Relaxed structures: Fe3Co4Al

In Fe3Co4Al, one Co atom in 16 was replaced by Mn, Zn or Ru. All runs used one cell of 32 atoms, in which the atoms and the lattice relaxed.

Fe3Co4Al (P4/mmm), spin-polarized, relaxed in PBEsol:
{"group": "P4/mmm", "cell": {"a": 3.969, "c": 5.626}, "sites": [["Al", "1d", 0.5, 0.5, 0.5], ["Co", "4i", 0, 0.5, 0.2454], ["Fe", "1a", 0, 0, 0], ["Fe", "1b", 0, 0, 0.5], ["Fe", "1c", 0.5, 0.5, 0]]}

Mn substituting for Co in Fe3Co4Al (P4/mmm), 1 in 16, spin-polarized, relaxed in PBEsol:
32
Lattice="0 7.9353 0 -7.942 0 0 3.971 3.9676 5.624" pbc="T T T"
Fe 0 0.006 0.004
Fe 0 3.962 0.004
Fe -5.955 5.951 0.001
Fe -1.987 5.951 0.001
Co -3.971 1.984 1.381
Mn 0 1.984 1.364
Co -5.951 3.972 1.382
Co -1.991 3.972 1.382
Co -3.971 5.951 1.382
Co 0 5.951 1.376
Co -5.951 7.931 1.382
Co -1.991 7.931 1.382
Fe -3.971 3.968 2.813
Fe 0 3.962 2.803
Al -1.98 5.951 2.814
Al 1.98 5.951 2.814
Fe -3.971 7.935 2.813
Fe 0 7.941 2.803
Al -5.95 9.919 2.817
Al -1.992 9.919 2.817
Co -1.987 3.968 4.247
Co 1.987 3.968 4.247
Co -3.971 5.951 4.235
Co 0 5.951 4.244
Co -1.987 7.935 4.247
Co 1.987 7.935 4.247
Co -3.971 9.919 4.247
Co 0 9.919 4.247
Fe 0 3.974 5.622
Fe -1.99 5.951 5.622
Fe 1.99 5.951 5.622
Fe 0 7.929 5.622

Zn substituting for Co in Fe3Co4Al (P4/mmm), 1 in 16, spin-polarized, relaxed in PBEsol:
32
Lattice="0 7.9526 0 -7.96 0 0 3.98 3.9763 5.6455" pbc="T T T"
Fe -3.98 3.982 0.002
Fe -5.962 5.964 0.006
Fe -1.998 5.964 0.006
Fe -3.98 7.947 0.002
Co -3.98 1.988 1.388
Zn 0 1.988 1.379
Co -5.975 3.975 1.382
Co -1.985 3.975 1.382
Co -3.98 5.964 1.389
Co 0 5.964 1.387
Co -5.975 7.954 1.382
Co -1.985 7.954 1.382
Fe -3.98 3.981 2.816
Fe 0 4 2.839
Al -5.966 5.964 2.82
Al -1.993 5.964 2.82
Fe -3.98 7.948 2.816
Fe 0 7.929 2.839
Al -5.93 9.941 2.851
Al -2.03 9.941 2.851
Co -1.988 3.975 4.261
Co 1.988 3.975 4.261
Co -3.98 5.964 4.265
Co 0 5.964 4.26
Co -1.988 7.954 4.261
Co 1.988 7.954 4.261
Co -3.98 9.941 4.276
Co 0 9.941 4.26
Fe -1.954 5.964 5.618
Fe 1.954 5.964 5.618
Fe -3.98 7.976 5.625
Fe -3.98 11.905 5.625

Ru substituting for Co in Fe3Co4Al (P4/mmm), 1 in 16, spin-polarized, relaxed in PBEsol:
32
Lattice="0 7.9746 0 -7.9646 0 0 3.9823 3.9873 5.6458" pbc="T T T"
Fe -3.982 3.993 0.005
Fe -5.966 5.981 0.001
Fe -1.998 5.981 0.001
Fe -3.982 7.969 0.005
Co -3.982 1.994 1.379
Ru 0 1.994 1.406
Co -5.97 3.994 1.384
Co -1.995 3.994 1.384
Co -3.982 5.981 1.388
Co 0 5.981 1.384
Co -5.97 7.968 1.384
Co -1.995 7.968 1.384
Fe -3.982 3.991 2.819
Fe 0 4.027 2.848
Al -5.969 5.981 2.82
Al -1.995 5.981 2.82
Fe 0 7.935 2.848
Fe -3.982 7.971 2.819
Al -5.942 9.968 2.843
Al -2.023 9.968 2.843
Co -1.99 3.989 4.26
Co 1.99 3.989 4.26
Co -3.982 5.981 4.254
Co 0 5.981 4.259
Co -1.99 7.973 4.26
Co 1.99 7.973 4.26
Co -3.982 9.968 4.26
Co 0 9.968 4.267
Fe -1.96 5.981 5.619
Fe 1.96 5.981 5.619
Fe -3.982 8.007 5.625
Fe -3.982 11.929 5.625
